Trigonal KLi2Bi from first principles

KLi2Bi was built from KLi2P (R-3m) by replacing P by Bi.

How was it computed?
PBEsol: plane-wave DFT (VASP), gave the structure
HSE06: hybrid DFT (VASP), relaxed for itself

Computing times, on virtual CPUs of a shared AMD EPYC server
Method | k-points | One run
PBEsol (VASP) | 8×8×8 | not given
r2SCAN (VASP) | 8×8×8 | not given
TASK (GPAW) | 8×8×8 | 3.6 min on 2 CPUs
HSE06 (VASP) | 4×4×4 | not given
r2SCAN0 (VASP) | 4×4×4 | not given
One run is the wall time to compute the 4-atom cell from scratch, at fixed geometry with those k-points, plus any analysis of its bands, orbitals and charges, which differs between methods. Semilocal runs correct the energies, forces and stresses of HSE06 (VASP) and r2SCAN0 (VASP) for a coarse k-mesh, and a single run's time leaves them out.

Spin-orbit coupling is left out of the properties listed below, though the crystal holds Bi. For the thermal conductivity, force constants were fitted to randomly displaced supercells, with k-meshes of their own, for the phonons' Boltzmann equation with three-phonon, four-phonon and isotope scattering. The crystal is perfect, ordered and at its 0 K volume, and conduction and scattering by electrons are left out. With PBEsol, half of about 90 measured crystals came within a fifth and nine in ten within a factor of 1.7, not counting the softest and most anharmonic, for which no value is given. Heat that tunnels between modes is added, by Wigner's formula. Where vibrations are sensitive to thermal motion, as here, PBEsol has typically come out a sixth too low. A random alloy can conduct several times less than an ordered one, and tens of times less if its masses differ widely. A learned potential lacks long-range dipole forces, and is typically 10 to 25% from DFT. The HSE06 k-mesh is coarse, which can put its gap about 0.05 eV off.

Where are the atoms?
data_KLi2Bi
_symmetry_space_group_name_H-M 'R-3m'
_symmetry_Int_Tables_number 166
_cell_length_a 4.821
_cell_length_b 4.821
_cell_length_c 17.048
_cell_angle_alpha 90
_cell_angle_beta 90
_cell_angle_gamma 120
loop_
_atom_site_label
_atom_site_fract_x
_atom_site_fract_y
_atom_site_fract_z
Li1 0 0 0.1932
Bi1 0 0 0.5
K1 0 0 0

What does the calculation predict?
Property | PBEsol | HSE06
Band gap (eV) | 0.18 | 0.65
Formation energy (eV/atom) | −0.491 | −0.569
Volume per atom (Å³) | 28.59 | 29.42
Mean lattice thermal conductivity at 300 K (W/(m K)) | 1.49 | n/a

The PBEsol gap is so narrow that the bands may be crossed or inverted. TASK in the program GPAW disagrees on the band gap, giving 1.86 eV. r2SCAN0 typically makes a semiconductor's gap 0.7 eV too wide. The hybrid r2SCAN0 in the program VASP disagrees on the band gap, giving 1.56 eV.

What is known of its stability?
At 0 K, PBEsol finds no imaginary vibration at the zone centre.